Relaxed structures: TiAl7

One point defect at a time was put into TiAl7: Al vacancy (next to 10 Al and 2 Ti); Ti-on-Al antisite (next to 10 Al and 2 Ti); Ti vacancy. The perfect cell has 32 atoms. Its lattice was held, and the atoms relaxed.

A neutral Al vacancy (next to 10 Al and 2 Ti) in TiAl7 (Fm-3m), 32-atom cell, relaxed in r2SCAN:
{"group": "Cmmm", "cell": {"a": 11.284, "b": 11.284, "c": 7.979}, "sites": [["Al", "2a", 0, 0, 0], ["Al", "2c", 0, 0.5, 0.5], ["Al", "2d", 0, 0, 0.5], ["Al", "4e", 0.25, 0.25, 0], ["Al", "4f", 0.25, 0.25, 0.5], ["Al", "4g", 0.2422, 0.5, 0], ["Al", "4j", 0, 0.2474, 0.5], ["Al", "16r", 0.1217, 0.3748, 0.249], ["Al", "16r", 0.1257, 0.1246, 0.2509], ["Ti", "4h", 0.2486, 0.5, 0.5], ["Ti", "4i", 0, 0.2468, 0]]}

A neutral Al vacancy (next to 10 Al and 2 Ti) in TiAl7 (Fm-3m), 32-atom cell, relaxed in PBEsol:
{"group": "Cmmm", "cell": {"a": 11.299, "b": 11.299, "c": 7.989}, "sites": [["Al", "2a", 0, 0, 0], ["Al", "2c", 0, 0.5, 0.5], ["Al", "2d", 0, 0, 0.5], ["Al", "4e", 0.25, 0.25, 0], ["Al", "4f", 0.25, 0.25, 0.5], ["Al", "4g", 0.2411, 0.5, 0], ["Al", "4j", 0, 0.2478, 0.5], ["Al", "16r", 0.1212, 0.3752, 0.248], ["Al", "16r", 0.126, 0.1245, 0.2509], ["Ti", "4h", 0.2485, 0.5, 0.5], ["Ti", "4i", 0, 0.2453, 0]]}

A neutral Ti-on-Al antisite (next to 10 Al and 2 Ti) in TiAl7 (Fm-3m), 32-atom cell, relaxed in r2SCAN:
{"group": "Cmmm", "cell": {"a": 11.284, "b": 11.284, "c": 7.979}, "sites": [["Al", "2a", 0, 0, 0], ["Al", "2c", 0, 0.5, 0.5], ["Al", "2d", 0, 0, 0.5], ["Al", "4e", 0.25, 0.25, 0], ["Al", "4f", 0.25, 0.25, 0.5], ["Al", "4g", 0.2486, 0.5, 0], ["Al", "4j", 0, 0.252, 0.5], ["Al", "16r", 0.1232, 0.3763, 0.2483], ["Al", "16r", 0.1258, 0.1252, 0.252], ["Ti", "2b", 0, 0.5, 0], ["Ti", "4h", 0.2481, 0, 0.5], ["Ti", "4i", 0, 0.2427, 0]]}

A neutral Ti-on-Al antisite (next to 10 Al and 2 Ti) in TiAl7 (Fm-3m), 32-atom cell, relaxed in PBEsol:
{"group": "Cmmm", "cell": {"a": 11.299, "b": 11.299, "c": 7.989}, "sites": [["Al", "2a", 0, 0, 0], ["Al", "2c", 0, 0.5, 0.5], ["Al", "2d", 0, 0, 0.5], ["Al", "4e", 0.25, 0.25, 0], ["Al", "4f", 0.25, 0.25, 0.5], ["Al", "4g", 0.2476, 0.5, 0], ["Al", "4j", 0, 0.2521, 0.5], ["Al", "16r", 0.1228, 0.3765, 0.2478], ["Al", "16r", 0.1258, 0.1253, 0.2518], ["Ti", "2b", 0, 0.5, 0], ["Ti", "4h", 0.248, 0, 0.5], ["Ti", "4i", 0, 0.2432, 0]]}

A neutral Ti vacancy in TiAl7 (Fm-3m), 32-atom cell, relaxed in r2SCAN:
{"group": "Pm-3m", "cell": {"a": 7.979}, "sites": [["Al", "1b", 0.5, 0.5, 0.5], ["Al", "3d", 0, 0, 0.5], ["Al", "12i", 0, 0.2475, 0.2475], ["Al", "12j", 0.2511, 0.2511, 0.5], ["Ti", "3c", 0, 0.5, 0.5]]}

A neutral Ti vacancy in TiAl7 (Fm-3m), 32-atom cell, relaxed in PBEsol:
{"group": "Pm-3m", "cell": {"a": 7.989}, "sites": [["Al", "1b", 0.5, 0.5, 0.5], ["Al", "3d", 0, 0, 0.5], ["Al", "12i", 0, 0.2477, 0.2477], ["Al", "12j", 0.2513, 0.2513, 0.5], ["Ti", "3c", 0, 0.5, 0.5]]}
